Crystal record: Sr2YS3 (P-3m1)

Sr2YS3 was derived from Ca2YS3 (P-3m1) by replacing Ca by Sr.

Method
The geometry is from r2SCAN (our DFT code, 500 eV cutoff) under symmetry constraints. Values from PBEsol (our DFT code) follow a separate relaxation.

Computing times, on virtual CPUs of a shared Intel Xeon server
Method | k-points | One run
r2SCAN (our DFT code) | 12×12×4 | 69 s on 1 CPU
PBEsol (our DFT code) | 12×12×4 | 53 s on 1 CPU
TPSS (VASP) | 12×12×4 | not given
OFR2 (VASP) | 12×12×4 | not given
HSE06 (our DFT code) | 10×10×3 | 58 s on 4 CPUs
HSEsol (our DFT code) | 10×10×3 | 62 s on 4 CPUs
One run is the wall time to compute the 6-atom cell from scratch, at fixed geometry with those k-points, plus any analysis of its bands, orbitals and charges, which differs between methods.

The formation energy's elemental references include the S8 molecule. The plasma energy is the unscreened one, from the bands' slopes on the Fermi surface, which was sampled on a fine grid of its own, and not on the k-mesh. It is not the plasmon's energy, which is shifted by transitions between bands. Among metals that have been measured, Drude fits to optical data mostly come within 10% of such values for simple and noble metals. They are up to about 40% lower for transition metals and their compounds, and lower still for strongly correlated ones. The mean over directions is a root mean square, and can be far from the value in any one direction: here the values in the basal plane and along c differ by a factor of up to 2.5. The resistivity is only the part that phonons cause in a perfect, ordered crystal, by the Boltzmann equation with harmonic phonons and no thermal expansion. In tests, half of 74 compounds measured 1.1 to 2 times r2SCAN's value, or 1.2 to 2.1 times PBEsol's, in part from their defects. A quarter measured more, carbides often several times as much, and a few about a third less than was computed. The mean over directions is the inverse of the mean conductivity, and is near a polycrystal's value.

Structure
The crystal is trigonal (P-3m1). Its primitive cell in fractional coordinates:
a, b, c = 4.103, 4.103, 10.255 Å; α, β, γ = 90°, 90°, 120°
S 0 0 0.5
S 0.3333 0.6667 0.8508
S 0.6667 0.3333 0.1492
Sr 0.3333 0.6667 0.3274
Sr 0.6667 0.3333 0.6726
Y 0 0 0

Properties
Property | r2SCAN | PBEsol
Formation energy (eV/atom) | −2.396 | −2.170
Volume per atom (Å³) | 24.92 | 23.99
Resistivity from phonons at 300 K (mean over directions), in μΩ cm | 38.6 | 33.8
Drude plasma energy (mean over directions), in eV | 3.21 | 3.30

It has no band gap in r2SCAN, and the states at the Fermi level are mainly Y d. It has none in HSE06 or HSEsol either.

Stability
At 0 K, r2SCAN finds no imaginary vibration in a supercell of 192 atoms.